Relaxed structures: Gd2CCl2

In Gd2CCl2, every Gd atom was replaced by Ti or La. Each began in the structure of Gd2CCl2, and the atoms and the lattice relaxed within its symmetry.

Gd2CCl2 (P-3m1), spin-polarized, relaxed in r2SCAN+D3(BJ):
{"group": "P-3m1", "cell": {"a": 3.749, "c": 9.208}, "sites": [["C", "1a", 0, 0, 0], ["Cl", "2d", "1/3", "2/3", 0.6616], ["Gd", "2d", "1/3", "2/3", 0.1486]]}

Gd2CCl2 (P-3m1), spin-polarized, relaxed in HSE06+D3(BJ):
{"group": "P-3m1", "cell": {"a": 3.723, "c": 9.034}, "sites": [["C", "1a", 0, 0, 0], ["Cl", "2d", "1/3", "2/3", 0.6565], ["Gd", "2d", "1/3", "2/3", 0.1507]]}

Ti2CCl2 (P-3m1), relaxed in r2SCAN+D3(BJ):
{"group": "P-3m1", "cell": {"a": 3.208, "c": 8.575}, "sites": [["C", "1a", 0, 0, 0], ["Cl", "2d", "1/3", "2/3", 0.6789], ["Ti", "2d", "1/3", "2/3", 0.1265]]}

Ti2CCl2 (P-3m1), relaxed in HSE06+D3(BJ):
{"group": "P-3m1", "cell": {"a": 3.165, "c": 8.419}, "sites": [["C", "1a", 0, 0, 0], ["Cl", "2d", "1/3", "2/3", 0.6751], ["Ti", "2d", "1/3", "2/3", 0.1275]]}

La2CCl2 (P-3m1), unstable to distortion according to a learned potential, relaxed in r2SCAN+D3(BJ):
{"group": "P-3m1", "cell": {"a": 4.009, "c": 9.361}, "sites": [["C", "1a", 0, 0, 0], ["Cl", "2d", "1/3", "2/3", 0.6542], ["La", "2d", "1/3", "2/3", 0.1565]]}

La2CCl2 (P-3m1), held on the lattice of Gd2CCl2, relaxed in HSE06+D3(BJ):
{"group": "P-3m1", "cell": {"a": 3.722, "c": 9.034}, "sites": [["C", "1a", 0, 0, 0], ["Cl", "2d", "1/3", "2/3", 0.6324], ["La", "2d", "1/3", "2/3", 0.1639]]}
